Crystal record: Sc3GaAlN5 (I4mm)

The starting structure is that of ScN (Fm-3m), with 1/5 of the Sc replaced by Al and 1/5 of the Sc replaced by Ga in one ordered arrangement.

How was it computed?
VASP relaxed the cell in r2SCAN, with PBE PAW potentials (N, Al, Sc_sv, Ga_d), a 520 eV cutoff, Gaussian smearing of 0.02 eV. That geometry also served for the hybrid PBE0 (VASP). A copy was also relaxed with PBEsol (VASP).

Computing times, on virtual CPUs of a shared Intel Xeon server
Method | k-points | One run
r2SCAN (VASP) | 8×8×8 | 3.9 min on 2 CPUs
PBEsol (VASP) | 8×8×8 | 2.4 min on 1 CPU
mBJ (VASP) | 8×8×8 | 32 min on 1 CPU
PBE0 (VASP) | 4×4×4 | 9.6 min on 12 CPUs
One run is the wall time to compute the 10-atom cell from scratch, at fixed geometry with those k-points, plus any analysis of its bands, orbitals and charges, which differs between methods.

Where are the atoms?
The crystal is tetragonal (I4mm). Its primitive cell in fractional coordinates:
a, b, c = 3.111, 3.111, 11.138 Å; α, β, γ = 98.03°, 81.97°, 90°
N 0.9011 0.0989 0.1978
N 0.302 0.698 0.3961
N 0.6944 0.3056 0.6113
N 0.0993 0.9007 0.8014
N 0.5041 0.4959 0.9919
Al 0.5992 0.4008 0.8015
Sc 0.0013 0.9987 0.9974
Sc 0.8016 0.1984 0.3969
Sc 0.196 0.804 0.608
Ga 0.401 0.599 0.1979

What does the calculation predict?
Property | Method and value
Band gap (eV) | r2SCAN gives 0.74, PBE0 gives 2.14, PBEsol gives 0.22
Formation energy (eV/atom) | r2SCAN gives −1.551, PBEsol gives −1.464
Volume per atom (Å³) | r2SCAN gives 10.57, PBEsol gives 10.41
Harmonic-mean electron mass (m_e) | r2SCAN gives 0.281
Harmonic-mean hole mass (m_e) | r2SCAN gives 0.34

In r2SCAN the gap is direct; the valence edge is mainly N p; the conduction edge is mainly Sc d. mBJ in the program VASP disagrees on the harmonic-mean electron mass, giving 0.384 m_e.

What is known of its stability?
At 0 K, PBEsol finds no imaginary vibration at the zone centre.